Relaxed structures: Hf3ZrTiSe10

Sheets with different numbers of layers were taken from layered Hf3ZrTiSe10, stacked as in the bulk. Each sheet stands free in vacuum, and its atoms and in-plane lattice relaxed.

Hf3ZrTiSe10 (Cm), relaxed in rVV10 (our DFT code):
{"group": "Cm", "cell": {"a": 23.126, "b": 3.765, "c": 8.961, "beta": 104.23}, "sites": [["Hf", "2a", 0.2028, 0, 0.5985], ["Hf", "2a", 0.3972, 0, 0.2014], ["Hf", "2a", 0.4994, 0.5, 0.0015], ["Se", "2a", 0.0167, 0.5, 0.2238], ["Se", "2a", 0.0833, 0, 0.5741], ["Se", "2a", 0.118, 0, 0.0241], ["Se", "2a", 0.1856, 0.5, 0.3769], ["Se", "2a", 0.2203, 0.5, 0.8215], ["Se", "2a", 0.2807, 0, 0.189], ["Se", "2a", 0.3194, 0, 0.6105], ["Se", "2a", 0.3803, 0.5, 0.9784], ["Se", "2a", 0.4146, 0.5, 0.423], ["Se", "2a", 0.4811, 0, 0.7787], ["Ti", "2a", 0.3001, 0.5, 0.4001], ["Zr", "2a", 0.1005, 0.5, 0.7986]]}

Hf3ZrTiSe10 (Cm), relaxed in r2SCAN+D3(BJ) (our DFT code):
{"group": "Cm", "cell": {"a": 22.947, "b": 3.723, "c": 8.909, "beta": 103.61}, "sites": [["Hf", "2a", 0.2027, 0, 0.5983], ["Hf", "2a", 0.3974, 0, 0.2016], ["Hf", "2a", 0.4991, 0.5, 0.0014], ["Se", "2a", 0.0156, 0.5, 0.2208], ["Se", "2a", 0.0845, 0, 0.5769], ["Se", "2a", 0.1168, 0, 0.0215], ["Se", "2a", 0.1867, 0.5, 0.3797], ["Se", "2a", 0.2195, 0.5, 0.8181], ["Se", "2a", 0.2817, 0, 0.192], ["Se", "2a", 0.3185, 0, 0.6074], ["Se", "2a", 0.3812, 0.5, 0.9816], ["Se", "2a", 0.4136, 0.5, 0.4201], ["Se", "2a", 0.482, 0, 0.7818], ["Ti", "2a", 0.3001, 0.5, 0.3999], ["Zr", "2a", 0.1006, 0.5, 0.799]]}

A sheet of Hf3ZrTiSe10 (Cm), 1 layer, relaxed in HSE06+D3 (VASP):
15
Lattice="16.1662 -0.002 0 -0.4272 3.6939 0 0 0 16.228" pbc="T T F"
Se 2.1 0.243 6.547
Se 5.157 2.468 6.525
Se 8.616 0.996 6.607
Se 14.842 1.717 6.568
Se 11.404 3.191 6.596
Hf 6.449 0.746 8.086
Hf 12.701 1.469 8.144
Zr 2.997 2.218 8.114
Ti 9.362 2.954 8.114
Hf 15.709 3.688 8.128
Se 10.534 1.218 9.624
Se 7.321 2.718 9.633
Se 4.321 0.5 9.682
Se 0.832 1.968 9.688
Se 13.569 3.441 9.703

A sheet of Hf3ZrTiSe10 (Cm), 1 layer, relaxed in rVV10 (our DFT code):
15
Lattice="16.3916 -0.0001 0 -0.4328 3.7418 0 0 0 16.228" pbc="T T F"
Se 2.132 0.247 6.518
Se 15.048 1.74 6.537
Se 5.224 2.5 6.495
Se 8.73 1.01 6.576
Se 11.567 3.234 6.565
Hf 6.54 0.756 8.084
Hf 12.874 1.489 8.148
Zr 3.04 2.248 8.115
Ti 9.492 2.994 8.114
Hf 15.932 3.738 8.124
Se 4.379 0.506 9.71
Se 10.685 1.236 9.655
Se 0.848 1.994 9.717
Se 7.417 2.754 9.665
Se 13.763 3.488 9.734

A sheet of Hf3ZrTiSe10 (Cm), 1 layer, relaxed in r2SCAN+D3(BJ) (our DFT code):
15
Lattice="16.2391 0.0003 0 -0.4286 3.7061 0 0 0 16.228" pbc="T T F"
Se 2.109 0.244 6.547
Se 5.18 2.477 6.526
Se 8.649 1 6.606
Se 14.909 1.724 6.566
Se 11.459 3.203 6.592
Hf 6.478 0.749 8.088
Hf 12.756 1.475 8.143
Zr 3.01 2.226 8.115
Ti 9.403 2.965 8.115
Hf 15.78 3.703 8.126
Se 10.588 1.225 9.625
Se 7.351 2.728 9.637
Se 4.341 0.502 9.683
Se 0.837 1.975 9.688
Se 13.632 3.454 9.702

A sheet of Hf3ZrTiSe10 (Cm), 2 layers, relaxed in HSE06+D3 (VASP):
30
Lattice="16.1477 -0.0021 0 -0.4268 3.69 0 0 0 22.3993" pbc="T T F"
Se 2.101 0.243 6.453
Se 14.812 1.713 6.48
Se 5.168 2.467 6.463
Se 11.379 3.186 6.541
Se 8.611 0.996 6.568
Hf 6.44 0.745 8.037
Zr 2.993 2.216 8.026
Hf 15.691 3.684 8.031
Hf 12.687 1.467 8.08
Ti 9.35 2.951 8.081
Se 4.298 0.497 9.605
Se 10.534 1.218 9.579
Se 0.829 1.966 9.592
Se 7.306 2.715 9.589
Se 13.57 3.439 9.626
Se 2.035 0.235 12.81
Se 8.466 0.979 12.812
Se 14.954 1.73 12.827
Se 5.054 2.454 12.81
Se 11.498 3.2 12.778
Hf 12.802 1.481 14.327
Ti 15.713 3.687 14.322
Hf 6.332 0.732 14.379
Hf 2.9 2.205 14.362
Zr 9.355 2.952 14.382
Se 0.733 1.955 15.836
Se 4.179 0.483 15.932
Se 10.689 1.236 15.943
Se 7.185 2.701 15.947
Se 13.686 3.453 15.864

A sheet of Hf3ZrTiSe10 (Cm), 2 layers, relaxed in rVV10 (our DFT code):
30
Lattice="16.3864 -0.0001 0 -0.4326 3.7405 0 0 0 22.3993" pbc="T T F"
Se 2.134 0.247 6.479
Se 15.028 1.738 6.505
Se 5.239 2.501 6.491
Se 8.733 1.01 6.605
Se 11.545 3.23 6.575
Hf 6.535 0.756 8.093
Hf 12.869 1.488 8.14
Zr 3.036 2.246 8.085
Hf 15.926 3.737 8.08
Ti 9.481 2.992 8.16
Se 4.354 0.504 9.694
Se 10.697 1.237 9.681
Se 0.843 1.993 9.679
Se 7.401 2.751 9.689
Se 13.778 3.489 9.715
Se 2.077 0.24 12.712
Se 8.596 0.994 12.724
Se 15.167 1.754 12.726
Se 5.133 2.489 12.72
Se 11.66 3.244 12.688
Ti 16.384 0 14.242
Hf 6.432 0.744 14.32
Hf 12.994 1.503 14.27
Hf 2.941 2.235 14.309
Zr 9.498 2.994 14.328
Se 0.747 1.982 15.8
Se 13.889 3.502 15.832
Se 4.246 0.491 15.905
Se 10.846 1.254 15.916
Se 7.297 2.739 15.921

A sheet of Hf3ZrTiSe10 (Cm), 2 layers, relaxed in r2SCAN+D3(BJ) (our DFT code):
30
Lattice="16.2221 0.0004 0 -0.4282 3.7021 0 0 0 22.3993" pbc="T T F"
Se 2.109 0.244 6.509
Se 14.878 1.721 6.537
Se 5.191 2.476 6.522
Se 8.646 1 6.631
Se 11.432 3.198 6.603
Hf 6.469 0.748 8.096
Hf 12.743 1.474 8.139
Zr 3.006 2.223 8.084
Hf 15.764 3.699 8.086
Ti 9.389 2.962 8.153
Se 10.589 1.225 9.648
Se 0.833 1.972 9.65
Se 4.314 0.499 9.664
Se 7.33 2.724 9.657
Se 13.637 3.453 9.685
Se 2.054 0.238 12.743
Se 11.549 3.211 12.718
Se 8.505 0.984 12.753
Se 15.017 1.737 12.76
Se 5.082 2.464 12.751
Hf 6.363 0.736 14.322
Hf 12.862 1.488 14.269
Hf 2.913 2.213 14.303
Zr 9.4 2.963 14.324
Ti 15.789 3.702 14.25
Se 0.742 1.962 15.773
Se 13.749 3.466 15.803
Se 4.201 0.486 15.874
Se 10.741 1.242 15.885
Se 7.222 2.711 15.891
